Relaxed structures from a DFT study of Sn on Si's site in Si2ON2 (Cmc21)

They can include metastable forms and reference structures, such as a clean host or a free molecule. Learned potentials proposed many of the starting structures, and made any amorphous part.

A periodic cell (N32O16Si31Sn), relaxed in r2SCAN:
80
Lattice="8.8846 -5.5009 0 -8.8846 -5.5009 0 0 -5.5009 -9.712" pbc="T T T"
Si -2.963 -12.892 -9.709
Si -1.568 -10.182 -9.694
Si 7.15 -10.104 -9.667
Si -2.82 -7.405 -9.704
O -4.525 -12.472 -9.53
O 4.516 -12.45 -9.541
O 0.013 -9.875 -9.448
O -0.305 -14.958 -9.29
N 1.955 -11.718 -8.975
N 2.569 -9.007 -8.98
N 6.111 -8.934 -8.952
N -1.979 -11.691 -8.947
N 6.989 -11.664 -8.942
N -6.125 -8.865 -8.917
N -2.491 -8.924 -8.94
N 1.788 -6.391 -8.931
Si 1.58 -11.869 -7.301
Si -1.559 -11.843 -7.284
Si -5.915 -9.083 -7.251
Si -2.821 -9.079 -7.255
Si 2.855 -9.112 -7.284
Si 1.553 -6.373 -7.257
Si -1.572 -6.298 -7.258
Si 5.94 -9.063 -7.248
O 0.008 -12.22 -7.071
O -4.369 -9.44 -6.918
O 4.4 -9.424 -6.901
O -0.018 -6.612 -6.912
N -6.905 -10.333 -6.572
N 1.901 -10.342 -6.56
N -2.512 -13.055 -6.52
N 2.541 -13.078 -6.536
N -1.867 -10.315 -6.526
N 6.909 -10.293 -6.525
N -2.493 -7.553 -6.521
N 2.501 -7.595 -6.54
Si 1.588 -10.192 -4.875
Si -5.997 -7.454 -4.872
Si 2.903 -7.434 -4.884
Si -1.569 -4.662 -4.858
Si 1.584 -4.7 -4.89
Si -1.533 -10.161 -4.844
Si -2.861 -7.416 -4.846
Si 6.035 -7.404 -4.841
O 0.033 -9.827 -4.575
O -4.436 -7.114 -4.583
O 4.461 -7.072 -4.602
O 0.015 -4.363 -4.647
N 1.912 -11.741 -4.177
N 2.572 -8.959 -4.171
N -1.923 -11.666 -4.087
N -6.375 -8.968 -4.127
N -2.469 -8.923 -4.094
N 6.423 -8.911 -4.088
N -1.952 -6.165 -4.089
N 1.949 -6.212 -4.124
Si 2.928 -9.081 -2.503
Si -7.314 -6.377 -2.51
Si 2.86 -3.613 -2.451
Si -2.879 -9.072 -2.431
Si 1.574 -6.366 -2.448
Si -1.573 -6.339 -2.418
Si 7.316 -6.31 -2.41
Si -2.824 -3.575 -2.419
O 0.004 -12.129 -2.165
O -4.449 -9.414 -2.206
O 4.485 -9.395 -2.185
O 0 -6.695 -2.201
N 1.948 -10.332 -1.915
N -6.423 -7.611 -1.701
N -2.521 -7.565 -1.659
N 2.511 -7.605 -1.683
N 6.438 -7.578 -1.657
N 1.941 -4.857 -1.689
N -1.918 -4.825 -1.658
N -1.979 -10.315 -1.645
Sn 1.443 -10.097 -0.023
Si 2.966 -7.381 -0.021
Si 1.584 -4.71 -0.009
Si 2.825 -1.974 -0.019

A periodic cell (N32O16Si31Sn, charge +2), relaxed in r2SCAN:
80
Lattice="8.8846 -5.5009 0 -8.8846 -5.5009 0 0 -5.5009 -9.712" pbc="T T T"
O 4.436 -12.444 -9.675
Si 7.137 -10.091 -9.678
Si 2.884 -7.325 -9.695
Si 1.5 -10.08 -9.612
O -0.053 -9.749 -9.605
O -4.461 -12.439 -9.522
O -0.318 -14.953 -9.19
N -1.929 -11.663 -8.976
N 6.894 -11.631 -8.964
N -2.563 -8.894 -8.962
N 6.118 -8.913 -8.972
N 1.928 -11.632 -8.948
N 2.44 -8.826 -8.913
N -6.767 -11.459 -8.815
N -6.029 -10.095 -8.786
Si 1.607 -11.941 -7.281
Si -1.533 -11.822 -7.303
Si -2.817 -9.069 -7.259
Si 5.948 -9.032 -7.265
Si -1.605 -6.283 -7.296
Si -5.906 -9.369 -7.177
Si 2.838 -9.099 -7.241
Si 1.531 -6.345 -7.203
O 0.026 -12.247 -7.094
O -0.036 -6.677 -7.14
O 4.399 -9.397 -6.951
O -4.333 -9.486 -6.833
N 1.957 -10.412 -6.553
N -1.802 -10.279 -6.562
N -6.362 -7.757 -6.628
N -2.526 -13.013 -6.547
N 6.938 -10.266 -6.545
N 2.434 -7.609 -6.498
N -2.507 -7.533 -6.543
N 1.938 -4.927 -6.359
Si 1.615 -10.256 -4.878
Si -1.493 -10.144 -4.872
Si -6.015 -7.566 -4.915
Si -2.878 -7.421 -4.875
Si 2.895 -7.446 -4.87
Si 6.014 -7.353 -4.87
Si -1.617 -4.64 -4.863
Si 1.517 -4.748 -4.744
O 0.078 -9.847 -4.567
O -4.468 -7.211 -4.624
O 4.435 -7.013 -4.604
O -0.04 -4.398 -4.509
N 1.921 -11.827 -4.205
N 2.618 -9.001 -4.196
N -1.918 -11.638 -4.11
N -2.418 -8.902 -4.115
N 6.372 -8.874 -4.125
N -2.029 -6.139 -4.108
N -6.4 -9.033 -4.024
N 1.888 -6.293 -4.04
Si 2.958 -9.169 -2.56
Si -2.803 -9.056 -2.455
Si -7.312 -6.457 -2.527
Si -2.835 -3.501 -2.454
Si 1.429 -6.469 -2.447
Si -1.691 -6.278 -2.44
Si 7.353 -6.29 -2.441
Si 2.969 -3.647 -2.385
O 0.016 -12.195 -2.19
O -4.36 -9.469 -2.181
O 4.481 -9.267 -2.144
O -0.109 -6.588 -2.121
N 1.984 -10.408 -1.956
N -1.861 -10.269 -1.671
N -2.543 -7.545 -1.678
N 6.432 -7.519 -1.686
N -2.009 -4.78 -1.685
N 2.304 -7.751 -1.589
N -6.428 -7.668 -1.637
N 2.233 -5.103 -1.494
Si 2.99 -6.58 -0.467
Sn 1.379 -9.529 -0.306
Si -2.918 -7.372 -0.007
Si -1.645 -4.641 -0.022
Si -2.85 -1.882 -0.035

A periodic cell (N32O16Si31Sn, charge -2), relaxed in r2SCAN:
80
Lattice="8.8846 -5.5009 0 -8.8846 -5.5009 0 0 -5.5009 -9.712" pbc="T T T"
Si -2.931 -12.926 -9.697
Si -1.598 -10.18 -9.701
O 4.432 -12.554 -9.565
O -4.503 -12.56 -9.498
Si 7.39 -10.168 -9.542
O -0.014 -9.87 -9.481
N 2.562 -14.383 -8.952
N 1.931 -11.688 -9.002
N 6.888 -11.74 -8.984
N -2.532 -8.95 -8.969
N 2.493 -8.949 -9.012
N 1.799 -6.266 -8.98
N -2.562 -14.412 -8.936
N -1.98 -11.686 -8.948
O 8.399 -10.235 -8.098
Si -1.39 -6.13 -7.354
Si -1.577 -11.818 -7.281
Si 1.58 -11.839 -7.323
Si -5.972 -9.083 -7.317
Si 2.842 -9.056 -7.335
Si -2.819 -9.008 -7.268
Si 1.534 -6.333 -7.311
Si 5.984 -9.068 -7.249
O 0.001 -12.157 -7.08
O 4.4 -9.342 -7.065
O -4.396 -9.356 -7.005
O 0.04 -6.77 -6.807
N 2.511 -13.071 -6.568
N -6.875 -10.337 -6.554
N 1.934 -10.317 -6.584
N 2.526 -7.552 -6.574
N -2.479 -13.055 -6.503
N -1.918 -10.301 -6.526
N -2.409 -7.518 -6.55
N 6.694 -10.37 -6.401
Si 1.607 -10.182 -4.899
Si -1.542 -10.144 -4.851
Si -5.991 -7.453 -4.91
Si -2.824 -7.401 -4.902
Si 2.898 -7.415 -4.915
Si 1.573 -4.693 -4.909
Si 6.045 -7.391 -4.831
Si -1.613 -4.678 -4.841
O -0.01 -4.376 -4.697
O 0.04 -9.842 -4.618
O -4.421 -7.136 -4.646
O 4.464 -7.063 -4.62
N 1.937 -11.73 -4.205
N 2.573 -8.94 -4.19
N -1.933 -11.642 -4.076
N -6.394 -8.953 -4.138
N -2.449 -8.904 -4.086
N 6.442 -8.888 -4.071
N -1.962 -6.169 -4.056
N 1.945 -6.2 -4.132
Si 2.914 -9.095 -2.505
Si -7.279 -6.341 -2.52
Si 1.568 -6.35 -2.464
Si 2.871 -3.591 -2.464
Si -2.847 -9.087 -2.408
Si -1.59 -6.338 -2.407
Si 7.324 -6.284 -2.388
Si -2.823 -3.553 -2.421
O 0.023 -12.131 -2.223
O -4.439 -9.412 -2.236
O 4.489 -9.349 -2.21
O -0.007 -6.66 -2.19
N 2.036 -10.362 -1.895
N -6.4 -7.593 -1.723
N 2.477 -7.6 -1.716
N 6.43 -7.567 -1.669
N -1.941 -4.821 -1.662
N 1.937 -4.835 -1.713
N -1.96 -10.312 -1.609
N -2.517 -7.565 -1.65
Sn 1.026 -9.959 -0.11
Si 2.875 -7.427 -0.038
Si 1.563 -4.679 -0.037
Si -2.886 -1.932 -0.012
Si 2.794 -1.892 -0.03

A periodic cell (N32O16Si31Sn, charge -4), relaxed in r2SCAN:
80
Lattice="8.8846 -5.5009 0 -8.8846 -5.5009 0 0 -5.5009 -9.712" pbc="T T T"
Si -1.561 -10.273 -9.684
Si -2.821 -7.512 -9.69
Si 2.781 -7.293 -9.709
O -4.485 -12.472 -9.559
O 4.518 -12.597 -9.501
Si 7.387 -10.246 -9.546
O 0.02 -9.929 -9.463
N 6.146 -9.03 -9.079
N 2.586 -14.37 -8.971
N 2.086 -11.612 -8.986
N 2.553 -8.902 -9.011
N 1.78 -6.232 -8.974
N -1.939 -11.79 -8.949
N -2.504 -9.049 -8.95
N -1.912 -6.339 -8.936
O 7.879 -9.944 -7.8
Si -5.986 -9.074 -7.354
Si 1.526 -6.278 -7.362
Si -1.495 -11.917 -7.294
Si 1.697 -11.78 -7.327
Si 6.21 -9.239 -7.332
Si -2.83 -9.126 -7.258
Si 2.959 -8.985 -7.336
Si -1.512 -6.174 -7.259
O 0.11 -12.073 -7.117
O 4.52 -9.17 -7.072
O -4.413 -9.416 -6.999
O 0.009 -6.635 -6.826
N -6.923 -10.276 -6.557
N 2.058 -10.272 -6.567
N 2.494 -7.51 -6.566
N -2.258 -13.225 -6.505
N 2.557 -13.042 -6.55
N -1.944 -10.428 -6.527
N -2.382 -7.661 -6.52
N -2.5 -5.112 -6.235
Si -1.535 -10.237 -4.862
Si 1.651 -10.129 -4.898
Si -2.831 -7.492 -4.883
Si 6.101 -7.507 -4.888
Si -6.011 -7.411 -4.88
Si 2.931 -7.364 -4.939
Si 1.524 -4.652 -4.923
Si -1.696 -4.798 -4.807
O 0.047 -9.859 -4.701
O 4.531 -7.084 -4.738
O -0.087 -4.44 -4.729
O -4.42 -7.211 -4.605
N 2.578 -8.865 -4.176
N -1.891 -11.755 -4.112
N 1.993 -11.641 -4.141
N -2.462 -9.011 -4.097
N -6.507 -8.88 -4.117
N 2.027 -6.12 -4.14
N 6.398 -8.981 -4.035
N -1.946 -6.294 -4.016
Si 2.888 -9.037 -2.482
Si 1.665 -6.27 -2.47
Si 2.824 -3.478 -2.455
Si -2.871 -9.158 -2.417
Si -1.533 -6.414 -2.389
Si 7.295 -6.37 -2.409
Si -7.334 -6.213 -2.438
Si -2.862 -3.65 -2.388
O -0.002 -12.177 -2.252
O -4.487 -9.328 -2.283
O 0.079 -6.587 -2.28
O 4.441 -9.477 -2.189
N 1.783 -10.147 -1.89
N 2.693 -7.455 -1.766
N -2.071 -10.436 -1.659
N 6.436 -7.669 -1.652
N -2.461 -7.643 -1.666
N -6.401 -7.476 -1.708
N 1.94 -4.749 -1.699
N -1.942 -4.906 -1.64
Sn 0.624 -9.072 -0.392
Si -2.956 -7.497 -0.012
Si 2.941 -7.42 -0.023
Si 1.629 -4.635 -0.011

A periodic cell (N32O16Si31Sn, charge -3, atomic moments summing to 0.5 μB), relaxed in r2SCAN:
80
Lattice="8.8846 -5.5009 0 -8.8846 -5.5009 0 0 -5.5009 -9.712" pbc="T T T"
Si -1.589 -10.256 -9.683
Si -2.832 -7.492 -9.702
O 4.519 -12.501 -9.581
Si 7.324 -10.217 -9.555
O -4.53 -12.446 -9.536
O -0.008 -9.919 -9.453
N 6.127 -8.999 -9.089
N 2.733 -14.372 -8.961
N -1.955 -11.778 -8.952
N -7.135 -11.652 -8.996
N 2.043 -11.631 -9.002
N -2.539 -9.03 -8.95
N 2.487 -8.866 -9.016
N -1.936 -6.315 -8.941
O 7.872 -9.923 -7.845
Si -1.498 -11.906 -7.295
Si 1.682 -11.787 -7.331
Si 6.185 -9.207 -7.335
Si -5.919 -9.059 -7.321
Si 2.934 -8.982 -7.35
Si 1.524 -6.261 -7.339
Si -1.526 -6.174 -7.27
Si -2.806 -9.111 -7.247
O 0.104 -12.111 -7.115
O 4.493 -9.18 -7.098
O -4.375 -9.421 -6.917
O 0.007 -6.607 -6.848
N 2.589 -13.03 -6.567
N -6.909 -10.261 -6.567
N 2.029 -10.266 -6.588
N 2.493 -7.494 -6.585
N -2.287 -13.2 -6.507
N -1.909 -10.407 -6.53
N -2.365 -7.641 -6.516
N -2.469 -5.08 -6.249
Si -1.529 -10.222 -4.858
Si 1.645 -10.135 -4.915
Si -2.809 -7.473 -4.875
Si 6.085 -7.485 -4.883
Si -5.978 -7.419 -4.897
Si 2.914 -7.364 -4.938
Si 1.53 -4.648 -4.922
Si -1.68 -4.771 -4.808
O 0.053 -9.864 -4.672
O 4.509 -7.074 -4.727
O -0.074 -4.408 -4.744
O -4.398 -7.193 -4.599
N 1.993 -11.663 -4.191
N 2.57 -8.874 -4.186
N -1.912 -11.729 -4.101
N -2.449 -8.992 -4.089
N -6.473 -8.892 -4.129
N 1.979 -6.139 -4.134
N 6.409 -8.958 -4.042
N -1.914 -6.273 -4.018
Si 2.895 -9.051 -2.496
Si -7.31 -6.267 -2.511
Si 1.609 -6.302 -2.456
Si 2.831 -3.52 -2.461
Si -2.874 -9.143 -2.416
Si -1.556 -6.405 -2.377
Si 7.31 -6.35 -2.408
Si -2.844 -3.621 -2.396
O 0.014 -12.164 -2.274
O -4.485 -9.381 -2.274
O 4.457 -9.411 -2.193
O 0.043 -6.665 -2.174
N 1.886 -10.243 -1.906
N -2.518 -7.617 -1.667
N 6.465 -7.648 -1.651
N -6.408 -7.51 -1.725
N 2.58 -7.519 -1.731
N 1.912 -4.771 -1.708
N -2.029 -10.399 -1.639
N -1.948 -4.888 -1.643
Sn 0.874 -9.662 -0.157
Si -2.993 -7.463 -0.012
Si 2.961 -7.4 -0.033
Si 1.59 -4.636 -0.02
Si 2.753 -1.782 -0.025

A periodic cell (N32O16Si31Sn, charge -1, atomic moments summing to 0.7 μB), relaxed in r2SCAN:
80
Lattice="8.8846 -5.5009 0 -8.8846 -5.5009 0 0 -5.5009 -9.712" pbc="T T T"
Si -3.019 -12.861 -9.691
Si -1.552 -10.177 -9.682
Si -2.828 -7.408 -9.697
O 4.49 -12.527 -9.596
O -4.57 -12.419 -9.533
Si 7.132 -10.073 -9.546
O 0.034 -9.902 -9.444
N 1.968 -11.741 -8.999
N 2.563 -8.996 -9.003
N -6.197 -8.924 -8.967
N 1.731 -6.339 -8.99
N -1.998 -11.677 -8.932
N 6.888 -11.657 -8.896
N -2.46 -8.916 -8.926
N 6.009 -8.905 -8.941
O -0.436 -15.044 -8.762
Si 1.591 -11.889 -7.326
Si -1.556 -11.832 -7.275
Si -5.947 -9.125 -7.322
Si 2.828 -9.096 -7.308
Si 1.513 -6.352 -7.326
Si -2.83 -9.075 -7.249
Si 5.909 -9.036 -7.226
Si -1.607 -6.281 -7.237
O 0.012 -12.198 -7.08
O -4.383 -9.448 -6.971
O 4.367 -9.368 -6.868
O -0.05 -6.591 -6.917
N 2.54 -13.116 -6.574
N -6.899 -10.359 -6.578
N 1.914 -10.36 -6.587
N 2.445 -7.589 -6.57
N -2.496 -13.039 -6.499
N -1.874 -10.305 -6.505
N 6.831 -10.295 -6.486
N -2.499 -7.561 -6.493
Si 1.618 -10.222 -4.898
Si -5.998 -7.502 -4.911
Si 2.894 -7.451 -4.922
Si 1.59 -4.733 -4.912
Si -1.573 -4.648 -4.853
Si -1.515 -10.14 -4.827
Si -2.858 -7.409 -4.823
Si 6.047 -7.368 -4.821
O 0.02 -4.387 -4.671
O 0.063 -9.839 -4.586
O -4.442 -7.151 -4.586
O 4.457 -7.071 -4.639
N 1.909 -11.79 -4.232
N 2.61 -8.985 -4.204
N -6.359 -9.011 -4.146
N -2.42 -8.895 -4.053
N 6.493 -8.859 -4.074
N 1.937 -6.245 -4.14
N -1.979 -6.138 -4.067
N -1.938 -11.619 -4.04
Si 3 -9.117 -2.531
Si -7.222 -6.387 -2.54
Si 1.573 -6.404 -2.465
Si 2.881 -3.656 -2.467
Si -2.852 -9.058 -2.389
Si -1.58 -6.323 -2.403
Si 7.378 -6.25 -2.367
Si -2.738 -3.515 -2.409
O 0.073 -12.049 -2.211
O -4.42 -9.452 -2.228
O 4.576 -9.265 -2.214
O -0.011 -6.702 -2.211
N 2.258 -10.467 -1.924
N -6.424 -7.675 -1.725
N 2.499 -7.648 -1.723
N 1.96 -4.898 -1.705
N -1.922 -10.262 -1.567
N -2.549 -7.53 -1.637
N 6.535 -7.54 -1.624
N -1.885 -4.8 -1.649
Sn 1.207 -10.013 -0.187
Si 2.935 -7.455 -0.049
Si 1.608 -4.728 -0.025
Si 2.774 -1.929 -0.039

A periodic cell (N32O16Si31Sn, charge +1, atomic moments summing to 0.7 μB), relaxed in r2SCAN:
80
Lattice="8.8846 -5.5009 0 -8.8846 -5.5009 0 0 -5.5009 -9.712" pbc="T T T"
Si -5.937 -12.737 -9.704
Si 7.162 -10.315 -9.665
O -4.35 -12.56 -9.55
O 4.328 -12.627 -9.579
Si 1.496 -9.97 -9.645
O -0.076 -9.706 -9.605
O -0.198 -15.835 -9.195
N -2.531 -14.468 -8.963
N -1.854 -11.723 -8.975
N 1.967 -11.499 -8.966
N 6.678 -11.761 -8.897
N -2.623 -9.012 -8.946
N 2.408 -8.712 -8.923
N -6.083 -10.054 -8.822
N -6.548 -11.393 -8.737
Si -1.5 -11.87 -7.294
Si 1.649 -11.852 -7.303
Si 6.013 -9.091 -7.283
Si 2.849 -9.012 -7.265
Si -1.616 -6.375 -7.299
Si -5.948 -9.293 -7.21
Si -2.853 -9.145 -7.238
O -0.023 -6.725 -7.195
Si 1.53 -6.287 -7.228
O 0.078 -12.215 -7.096
O 4.422 -9.35 -7.073
O -4.388 -9.504 -6.825
N 2.56 -13.159 -6.628
N 1.974 -10.327 -6.556
N -2.455 -13.09 -6.536
N -1.859 -10.362 -6.539
N 6.916 -10.36 -6.527
N -2.471 -7.635 -6.505
N 2.454 -7.536 -6.495
N 1.838 -4.814 -6.412
Si -1.517 -10.21 -4.856
Si 1.611 -10.174 -4.878
Si -6.011 -7.46 -4.897
Si -2.861 -7.481 -4.851
Si 2.889 -7.38 -4.865
Si 6.016 -7.417 -4.872
Si -1.631 -4.692 -4.854
Si 1.49 -4.635 -4.784
O 0.044 -9.846 -4.609
O -4.44 -7.181 -4.613
O 4.453 -7.01 -4.636
O -0.075 -4.336 -4.504
N 1.96 -11.705 -4.154
N 2.564 -8.914 -4.177
N -1.912 -11.716 -4.101
N -2.458 -8.982 -4.097
N 6.311 -8.952 -4.124
N -1.964 -6.213 -4.103
N 1.907 -6.16 -4.113
N -6.431 -8.926 -4.038
Si 2.878 -9.098 -2.513
Si -7.35 -6.281 -2.457
Si 1.514 -6.316 -2.506
Si -2.913 -3.601 -2.451
Si -2.805 -9.114 -2.43
Si 7.316 -6.388 -2.424
Si -1.613 -6.327 -2.437
Si 2.942 -3.505 -2.392
O -0.005 -12.246 -2.214
O -4.393 -9.365 -2.165
O 4.412 -9.421 -2.168
O -0.017 -6.537 -2.139
N 1.795 -10.21 -1.861
N 2.51 -7.513 -1.789
N -1.955 -10.387 -1.656
N -2.402 -7.627 -1.672
N 6.355 -7.612 -1.67
N -2.025 -4.848 -1.681
N -6.392 -7.506 -1.642
N 2.199 -4.939 -1.521
Si 2.995 -6.54 -0.481
Sn 1.16 -9.136 -0.162
Si -2.798 -7.456 -0.013
Si -1.64 -4.689 -0.019
Si -2.96 -2.011 -0.009

A periodic cell (N32O16Si31Sn, charge -2), relaxed in r2SCAN:
80
Lattice="8.8846 -5.5009 0 -8.8846 -5.5009 0 0 -5.5009 -9.712" pbc="T T T"
Si -1.533 -10.22 -9.693
Si -2.797 -7.431 -9.688
O -4.552 -12.322 -9.563
O 4.505 -12.631 -9.509
Si 7.242 -10.038 -9.538
O 0.049 -9.906 -9.452
N 5.877 -8.975 -9.15
N 2.524 -14.392 -8.966
N -1.952 -11.74 -8.963
N 2.04 -11.671 -8.998
N 2.584 -8.93 -9.008
N 1.752 -6.297 -8.965
N 6.95 -11.68 -8.914
N -2.436 -8.959 -8.944
O -0.98 -14.871 -8.116
Si 6.208 -9.107 -7.385
Si -1.499 -11.868 -7.3
Si 1.678 -11.817 -7.327
Si -5.993 -9.108 -7.339
Si -2.841 -9.132 -7.278
Si 2.988 -9.04 -7.323
Si 1.525 -6.351 -7.304
Si -1.609 -6.325 -7.228
O 0.095 -12.071 -7.097
O -4.419 -9.462 -7.074
O 4.536 -9.215 -6.981
O -0.037 -6.61 -6.913
N 2.564 -13.087 -6.572
N -6.924 -10.335 -6.564
N 2.069 -10.314 -6.58
N 2.485 -7.564 -6.555
N -2.333 -13.119 -6.511
N -1.919 -10.37 -6.523
N -2.468 -7.65 -6.504
N 6.65 -10.484 -6.372
Si -1.513 -10.195 -4.857
Si 1.661 -10.172 -4.915
Si -5.987 -7.467 -4.906
Si 2.926 -7.413 -4.911
Si 6.084 -7.441 -4.874
Si 1.553 -4.699 -4.905
Si -2.833 -7.466 -4.838
Si -1.631 -4.725 -4.834
O 0.074 -9.855 -4.686
O 4.503 -7.064 -4.686
O -0.03 -4.408 -4.681
O -4.417 -7.187 -4.593
N 1.969 -11.721 -4.207
N 2.6 -8.93 -4.167
N -1.905 -11.686 -4.075
N -6.421 -8.954 -4.141
N -2.421 -8.961 -4.074
N 6.436 -8.925 -4.06
N 1.968 -6.197 -4.127
N -1.938 -6.225 -4.049
Si 2.94 -9.089 -2.483
Si -7.261 -6.328 -2.527
Si 1.597 -6.349 -2.452
Si 2.868 -3.589 -2.471
Si -2.853 -9.102 -2.402
Si -1.561 -6.36 -2.398
Si 7.349 -6.29 -2.388
Si -2.796 -3.564 -2.399
O -4.444 -9.432 -2.286
O 0.047 -12.123 -2.223
O 4.514 -9.358 -2.17
O 0.023 -6.695 -2.178
N 2.017 -10.339 -1.885
N -6.395 -7.588 -1.73
N -2.541 -7.558 -1.679
N 2.538 -7.579 -1.71
N -1.895 -4.833 -1.656
N 1.948 -4.829 -1.706
N -1.944 -10.313 -1.604
N 6.483 -7.574 -1.638
Sn 0.987 -10.024 -0.112
Si -3.037 -7.399 -0.026
Si 2.93 -7.444 -0.029
Si 1.64 -4.668 -0.017
Si 2.799 -1.862 -0.037

A periodic cell (N32O16Si31Sn, charge -4), relaxed in r2SCAN:
80
Lattice="8.8846 -5.5009 0 -8.8846 -5.5009 0 0 -5.5009 -9.712" pbc="T T T"
Si -1.608 -10.271 -9.68
O -4.524 -12.477 -9.554
Si 7.33 -10.27 -9.625
O -0.018 -9.948 -9.449
N 6.125 -9.042 -9.101
N -1.958 -11.805 -8.958
N -7.122 -11.606 -8.993
N 2.088 -11.626 -8.987
N 2.465 -8.848 -9.005
N -2.565 -9.041 -8.946
N -5.721 -8.841 -8.928
N -1.889 -6.361 -8.944
O 7.868 -9.95 -7.82
Si 6.206 -9.253 -7.353
Si -1.48 -11.935 -7.307
Si 1.703 -11.795 -7.328
Si -5.81 -9.039 -7.31
Si 2.939 -8.975 -7.346
Si -1.495 -6.164 -7.277
Si 1.553 -6.221 -7.345
Si -2.793 -9.124 -7.231
O 0.122 -12.124 -7.116
O 4.5 -9.2 -7.111
O 0.041 -6.591 -6.833
O -4.318 -9.447 -6.73
N -1.872 -10.428 -6.551
N 2.025 -10.257 -6.581
N -6.872 -10.228 -6.568
N 2.515 -7.477 -6.586
N -2.284 -13.23 -6.529
N 2.605 -13.021 -6.543
N -2.329 -7.653 -6.519
N -2.495 -5.116 -6.244
Si -1.53 -10.248 -4.872
Si 1.642 -10.124 -4.908
Si -2.806 -7.492 -4.889
Si 6.089 -7.522 -4.906
Si -5.98 -7.4 -4.876
Si 2.916 -7.357 -4.935
Si 1.538 -4.63 -4.932
Si -1.682 -4.801 -4.822
O -0.076 -4.424 -4.759
O 0.046 -9.871 -4.667
O 4.518 -7.101 -4.729
O -4.391 -7.194 -4.589
N 2.007 -11.634 -4.162
N 2.548 -8.855 -4.176
N -1.904 -11.768 -4.141
N -2.463 -9.02 -4.108
N 6.404 -8.992 -4.053
N -6.507 -8.864 -4.113
N 1.999 -6.116 -4.131
N -1.903 -6.301 -4.019
Si 2.868 -9.039 -2.473
Si -7.341 -6.218 -2.48
Si -2.905 -9.173 -2.439
Si -1.544 -6.434 -2.378
Si 7.28 -6.389 -2.44
Si 1.634 -6.292 -2.448
Si -2.86 -3.66 -2.406
Si 2.792 -3.484 -2.447
O -0.01 -12.163 -2.303
O -4.521 -9.325 -2.286
O 4.437 -9.446 -2.227
O 0.061 -6.668 -2.184
N 1.806 -10.184 -1.882
N -2.137 -10.473 -1.695
N -2.491 -7.66 -1.675
N 6.489 -7.707 -1.664
N -6.44 -7.475 -1.707
N 2.62 -7.491 -1.732
N 1.899 -4.754 -1.695
N -1.966 -4.925 -1.642
Sn 0.804 -9.422 -0.102
Si -2.987 -7.506 -0.02
Si 3.047 -7.398 -0.017
O 4.577 -6.815 -0.019
Si 1.592 -4.643 -0.001
Si -2.836 -1.986 -0.007
Si 2.739 -1.754 -0.011
